Relaxed structures: TaSe2

In TaSe2, every Se atom was replaced by S or Te. Each began in the structure of TaSe2, and the atoms and the lattice relaxed within its symmetry.

TaS2 (P-6m2), relaxed in r2SCAN+D3(BJ) (VASP):
{"group": "P-6m2", "cell": {"a": 3.321, "c": 24.323}, "sites": [["S", "2g", 0, 0, 0.4362], ["S", "2h", "1/3", "2/3", 0.0638], ["S", "2i", "2/3", "1/3", 0.1851], ["S", "2i", "2/3", "1/3", 0.3127], ["Ta", "1a", 0, 0, 0], ["Ta", "1d", "1/3", "2/3", 0.5], ["Ta", "2g", 0, 0, 0.2488]]}

TaS2 (P-6m2), relaxed in rev-vdW-DF2 (Quantum ESPRESSO):
{"group": "P-6m2", "cell": {"a": 3.317, "c": 24.214}, "sites": [["S", "2g", 0, 0, 0.4352], ["S", "2h", "1/3", "2/3", 0.0648], ["S", "2i", "2/3", "1/3", 0.1835], ["S", "2i", "2/3", "1/3", 0.3131], ["Ta", "1a", 0, 0, 0], ["Ta", "1d", "1/3", "2/3", 0.5], ["Ta", "2g", 0, 0, 0.2482]]}

TaTe2 (P-6m2), relaxed in r2SCAN+D3(BJ) (VASP):
{"group": "P-6m2", "cell": {"a": 3.691, "c": 27.373}, "sites": [["Ta", "1a", 0, 0, 0], ["Ta", "1d", "1/3", "2/3", 0.5], ["Ta", "2g", 0, 0, 0.2482], ["Te", "2g", 0, 0, 0.434], ["Te", "2h", "1/3", "2/3", 0.0659], ["Te", "2i", "2/3", "1/3", 0.1826], ["Te", "2i", "2/3", "1/3", 0.3143]]}

TaTe2 (P-6m2), relaxed in rev-vdW-DF2 (Quantum ESPRESSO):
{"group": "P-6m2", "cell": {"a": 3.688, "c": 27.187}, "sites": [["Ta", "1a", 0, 0, 0], ["Ta", "1d", "1/3", "2/3", 0.5], ["Ta", "2g", 0, 0, 0.2476], ["Te", "2g", 0, 0, 0.4327], ["Te", "2h", "1/3", "2/3", 0.0672], ["Te", "2i", "2/3", "1/3", 0.1809], ["Te", "2i", "2/3", "1/3", 0.3152]]}

TaS2 (P-6m2), held on the lattice of TaSe2, relaxed in r2SCAN+D3(BJ) (VASP):
{"group": "P-6m2", "cell": {"a": 3.45, "c": 25.685}, "sites": [["S", "2g", 0, 0, 0.4408], ["S", "2h", "1/3", "2/3", 0.0591], ["S", "2i", "2/3", "1/3", 0.1897], ["S", "2i", "2/3", "1/3", 0.308], ["Ta", "1a", 0, 0, 0], ["Ta", "1d", "1/3", "2/3", 0.5], ["Ta", "2g", 0, 0, 0.2488]]}

TaS2 (P-6m2), held on the lattice of TaSe2, relaxed in rev-vdW-DF2 (Quantum ESPRESSO):
{"group": "P-6m2", "cell": {"a": 3.447, "c": 25.641}, "sites": [["S", "2g", 0, 0, 0.4402], ["S", "2h", "1/3", "2/3", 0.0598], ["S", "2i", "2/3", "1/3", 0.1887], ["S", "2i", "2/3", "1/3", 0.3083], ["Ta", "1a", 0, 0, 0], ["Ta", "1d", "1/3", "2/3", 0.5], ["Ta", "2g", 0, 0, 0.2484]]}
